Computed properties of Pt5PdTe6S6 (Cm)

Pt5PdTe6S6 was built from Pt5PdSe12 (C2/m) by replacing Se by S, then replacing 50% of the S by Te in an ordered pattern.

How was it computed?
We optimised the atoms and lattice with plane-wave r2SCAN+D3(BJ) in VASP, keeping the symmetry. We then ran BEEF-vdW (VASP) on the result. For comparison we relaxed it with rev-vdW-DF2 (VASP).

Computing times, on virtual CPUs of a shared Intel Xeon server
Method | k-points | One run
r2SCAN+D3(BJ) (VASP) | 6×6×3 | 2.9 min on 12 CPUs
rev-vdW-DF2 (VASP) | 6×6×3 | 2.8 min on 12 CPUs
BEEF-vdW (VASP) | 6×6×3 | 5.8 min on 4 CPUs
HSE06+D3(BJ) (VASP) | 4×4×2 | 38 min on 16 CPUs
One run is the wall time to compute the 18-atom cell from scratch, at fixed geometry with those k-points, plus any analysis of its bands, orbitals and charges, which differs between methods.

The formation energy's elemental references include the S8 molecule. BEEF-vdW is a GGA with nonlocal correlation for dispersion forces, fitted with surface chemistry in mind. The density of states is a broadened average over interpolated bands, and can be 20% or more from the value at the Fermi level itself.

Where are the atoms?
Monoclinic, Cm (No. 8), with a = 6.546 Å, b = 11.340 Å, c = 10.840 Å, β = 101.6°
Te 2a (0.876, 0, 0.6286), 2a (0.712, 0, 0.1273), 4b (0.376, 0.1668, 0.6290), 4b (0.207, 0.1655, 0.1274)
S 2a (0.128, 0, 0.3826), 2a (0.299, 0, 0.8785), 4b (0.127, 0.3331, 0.3815), 4b (0.290, 0.3302, 0.8783)
Pd 2a (0.996, 0, 0.9875)
Pt 2a (0.498, 0, 0.4934), 4b (0.497, 0.1666, 0.9916), 4b (0.498, 0.3334, 0.4934)

What is known of its stability?
Its r2SCAN+D3(BJ) energy of mixing from Pt5PdS12 and Pt5PdTe12 in the C2/m structure is +56 meV/atom.

What does the calculation predict?
Property | Method and value
Formation energy (eV/atom) | r2SCAN+D3(BJ) gives −0.383, rev-vdW-DF2 gives −0.348
Volume per atom (Å³) | r2SCAN+D3(BJ) gives 21.90, rev-vdW-DF2 gives 21.90
Density of states within 0.4 eV of E_F (states/eV per atom) | r2SCAN+D3(BJ) gives 0.23, rev-vdW-DF2 gives 0.29, BEEF-vdW gives 0.27

It has no band gap in r2SCAN+D3(BJ).